Crystal record: SnCdSTe (R3m)

SnCdSTe was derived from PbCdSTe (R3m; itself made from PbTe by substitution) by replacing Pb by Sn.

Our DFT code relaxed the cell in PBE, with our DFT code's soft PAW datasets, plane waves to 420 eV, Gaussian smearing of 0.1 eV. A copy was also relaxed with the machine-learned potential PET-OMat-S.

Computing times, on virtual CPUs of a shared Intel Xeon (Granite Rapids) server
Method | k-points | One run
PBE (our DFT code) | 10×10×10 | 1.8 min on 1 CPU
SCAN (VASP) | 10×10×10 | not given
HSE06 (our DFT code) | 6×6×6 | 2.6 min on 2 CPUs
PET-OMat-S | n/a | under 1 s on 1 CPU
One run is the wall time to compute the 4-atom cell from scratch, at fixed geometry with those k-points, plus any analysis of its bands, orbitals and charges, which differs between methods.

A machine-learned potential finds that this structure, once disturbed, distorts and gains at least 36 meV per atom. The density of states is a broadened average over interpolated bands, and can be 20% or more from the value at the Fermi level itself. The orbitals' densities at the program's own Fermi level add up to more than the PBE density of states. Two such values in three are over 10% too low, and some by half. The formation energy's elemental references include the S8 molecule.

The crystal is trigonal (R3m). Its primitive cell in POSCAR format:
SnCdSTe
1.0
2.1159 3.6648 0
-2.1159 3.6648 0
0 -2.4432 6.9247
S Cd Te Sn
1 1 1 1
Direct
0.4898 0.4898 0.4695
0.7646 0.7646 0.2939
0.0013 0.0013 0.004
0.2442 0.2442 0.7325

At 0 K, PBE finds no imaginary vibration at the zone centre, though local-orbital PBE in the program CP2K finds almost no stiffness against one strain.

Property | Method and value
Formation energy (eV/atom) | PBE gives −0.340, PET-OMat-S gives −0.349
Volume per atom (Å³) | PBE gives 26.85, PET-OMat-S gives 27.16
Density of states at E_F (states/eV per atom) | PBE gives 0.08
Highest phonon at Γ (cm⁻¹) | PBE gives 161, PET-OMat-S gives 180

It has no band gap in PBE.